Crystal record: Ru2AlNi (Pmm2)

Ru2AlNi was modelled from Ru2PtNi (Pmm2) by replacing Pt by Al.

How was it computed?
We optimised the atoms and lattice with plane-wave r2SCAN in our DFT code, keeping the symmetry. For comparison we relaxed it with PBEsol (our DFT code).

Computing times, on virtual CPUs of a shared Intel Xeon server
Method | k-points | One run
r2SCAN (our DFT code) | 15×11×8 | 1.7 min on 1 CPU
PBEsol (our DFT code) | 15×11×8 | 1.7 min on 1 CPU
MS1 (VASP) | 15×11×8 | not given
rSCAN (VASP) | 15×11×8 | not given
HSE06 (our DFT code) | 12×9×7 | 1.7 min on 4 CPUs
HSE12s+SOC (our DFT code) | 12×9×7 | 5.7 min on 12 CPUs
One run is the wall time to compute the 4-atom cell from scratch, at fixed geometry with those k-points, plus any analysis of its bands, orbitals and charges, which differs between methods.

The properties listed below are for a state with no moment on Ni. The plasma energy is the unscreened one, from the bands' slopes on the Fermi surface, which was sampled on a fine grid of its own, and not on the k-mesh. It is not the plasmon's energy, which is shifted by transitions between bands. Among metals that have been measured, Drude fits to optical data mostly come within 10% of such values for simple and noble metals. They are up to about 40% lower for transition metals and their compounds, and lower still for strongly correlated ones. The mean over directions is a root mean square. The resistivity is only the part that phonons cause in a perfect, ordered crystal, by the Boltzmann equation with harmonic phonons and no thermal expansion. In tests, half of 74 compounds measured 1.1 to 2 times r2SCAN's value, or 1.2 to 2.1 times PBEsol's, in part from their defects. A quarter measured more, carbides often several times as much, and a few about a third less than was computed. The mean over directions is the inverse of the mean conductivity, and is near a polycrystal's value.

Where are the atoms?
data_Ru2AlNi
_symmetry_space_group_name_H-M 'Pmm2'
_symmetry_Int_Tables_number 25
_cell_length_a 2.719
_cell_length_b 3.62
_cell_length_c 5.249
_cell_angle_alpha 90
_cell_angle_beta 90
_cell_angle_gamma 90
loop_
_atom_site_label
_atom_site_fract_x
_atom_site_fract_y
_atom_site_fract_z
Ni1 0 0 0.9824
Ru1 0 0 0.4799
Ru2 0.5 0.5 0.253
Al1 0.5 0.5 0.764

What does the calculation predict?
Formation energy (eV/atom): r2SCAN gives −0.218, PBEsol gives −0.210
Volume per atom (Å³): r2SCAN gives 12.91, PBEsol gives 12.79
Resistivity from phonons at 300 K (mean over directions), in μΩ cm: r2SCAN gives 18.9, PBEsol gives 17.9
Drude plasma energy (mean over directions), in eV: r2SCAN gives 4.35, PBEsol gives 4.33

It has no band gap in r2SCAN, and the states at the Fermi level are mainly Ru d and Ni d. It has none in HSE06 or HSE12s+SOC either.

What is known of its stability?
At 0 K, r2SCAN finds no imaginary vibration in a supercell of 160 atoms.